Monoclinic W5Co2Ni5 from first principles

W5Co2Ni5 was modelled from Fe5Co2Ni5 (C2/m) by replacing Fe by W.

How was it computed?
The DFT code relaxed the cell in PBEsol, with the DFT code's soft PAW datasets, plane waves to 420 eV, Gaussian smearing of 0.1 eV. That geometry also served for the hybrid HSE06. A copy was also relaxed with the machine-learned potential PET-OMat-S.

Computing times, on virtual CPUs of a shared AMD EPYC server
Method | k-points | One run
PBEsol | 9×9×5 | 2 min on 1 CPU
r2SCAN | 9×9×5 | 53 s on 2 CPUs
HSE06 | 9×9×5 | 64 s on 16 CPUs
PET-OMat-S | n/a | under 1 s on 1 CPU
PBEsol+DMFT (w2dynamics) | 10×10×10 | not given
One run is the wall time to compute the 12-atom cell from scratch, at fixed geometry with those k-points, plus any analysis of its bands, orbitals and charges, which differs between methods. DMFT's k-points and times are for primitive cells, which can have fewer atoms, and one run covers its bands and all the iterations of its loop.

The properties listed below are for a state with no moment on Co or Ni. HSE06 tends to make a metal's bands too wide and its moments too large, so a GGA is often nearer to measurement. The density of states is a broadened average over interpolated bands, and can be 20% or more from the value at the Fermi level itself.

Where are the atoms?
The crystal is monoclinic (C2/m). Its primitive cell in POSCAR format:
W5Co2Ni5
1.0
-1.8339 -2.5099 4.9364
1.8339 -2.5099 4.9364
0 8.2704 0.0115
W Co Ni
5 2 5
Direct
0 0 0
0.0753 0.0753 0.7432
0.9247 0.9247 0.2568
0.2504 0.2504 0.264
0.7496 0.7496 0.736
0.1661 0.1661 0.5004
0.8339 0.8339 0.4996
0.5 0.5 0.5
0.3328 0.3328 0.9998
0.6672 0.6672 0.0002
0.4177 0.4177 0.7488
0.5823 0.5823 0.2512

What does the calculation predict?
Formation energy (eV/atom): PBEsol gives 0.045, PET-OMat-S gives 0.073
Volume per atom (Å³): PBEsol gives 12.49, PET-OMat-S gives 12.91
Bulk modulus (GPa): PET-OMat-S gives 243
Density of states within 0.4 eV of E_F (states/eV per atom): PBEsol gives 0.96, HSE06 gives 0.61

It has no band gap in PBEsol, and the states at the Fermi level are mainly W d, Ni d and Co d. It has none in HSE06 either. The force field EAM has no result, as it relaxes the crystal to another structure. Dynamical mean-field theory (PBEsol+DMFT in w2dynamics; U = 7.3 eV and J = 0.88 eV on Co d; U = 8.5 eV and J = 0.93 eV on Ni d) describes the paramagnet at 600 K. Such results depend on U and J. The paramagnet is a Fermi liquid. It has a mass enhancement of 1.3 and no large unscreened d moment.

What is known of its stability?
At 0 K, PET-OMat-S finds no imaginary vibration in a supercell of 48 atoms. In PBEsol it is unstable against its elements.